Computed properties of In4GaTe3Se2 (R3m)

The starting structure is that of InTe (Fm-3m), with 1/5 of the In replaced by Ga and 2/5 of the Te replaced by Se in one ordered arrangement.

Method
PBEsol: plane-wave DFT (our DFT code), gave the structure
PET-MAD-S 1.6: machine-learned potential, relaxed for itself

Computing times, on virtual CPUs of a shared AMD EPYC server
Method | k-points | One run
PBEsol (our DFT code) | 9×9×9 | 3.8 min on 2 CPUs
r2SCAN (VASP) | 9×9×9 | not given
mBEEF (VASP) | 9×9×9 | not given
HSE06 (our DFT code) | 9×9×9 | 3.5 min on 16 CPUs
PET-MAD-S 1.6 | n/a | under 1 s on 1 CPU
One run is the wall time to compute the 10-atom cell from scratch, at fixed geometry with those k-points, plus any analysis of its bands, orbitals and charges, which differs between methods.

In a related crystal, the density of states at E_F still moved on a denser k-mesh. The density of states is a broadened average over interpolated bands, and can be 20% or more from the value at the Fermi level itself.

Structure
The crystal is trigonal (R3m). Its primitive cell in JSON:
{"lattice_angstrom": [[-4.2148, 0.0, 0.0], [-2.1074, -3.6501, 0.0], [2.1076, 1.2168, 17.1687]], "species": ["Ga", "Se", "Se", "In", "In", "In", "In", "Te", "Te", "Te"], "fractional": [[0.8016, 0.8016, 0.405], [0.4982, 0.4982, 0.4946], [0.7015, 0.7015, 0.1047], [0.0042, 0.0042, 0.0127], [0.5991, 0.5991, 0.7974], [0.1938, 0.1938, 0.5815], [0.4009, 0.4009, 0.2026], [0.301, 0.301, 0.9029], [0.8975, 0.8975, 0.6924], [0.1021, 0.1021, 0.3063]]}

Properties
Property | Method and value
Formation energy (eV/atom) | PBEsol gives −0.322, PET-MAD-S 1.6 gives −0.418
Volume per atom (Å³) | PBEsol gives 26.41, PET-MAD-S 1.6 gives 27.42
Bulk modulus (GPa) | PBEsol gives 50, PET-MAD-S 1.6 gives 39
Density of states at E_F (states/eV per atom) | PBEsol gives 0.39
Shear modulus (GPa) | PBEsol gives 18, PET-MAD-S 1.6 gives 18

It has no band gap in PBEsol. It has none in HSE06 either.

Stability
At 0 K, PBEsol finds no imaginary vibration at the zone centre.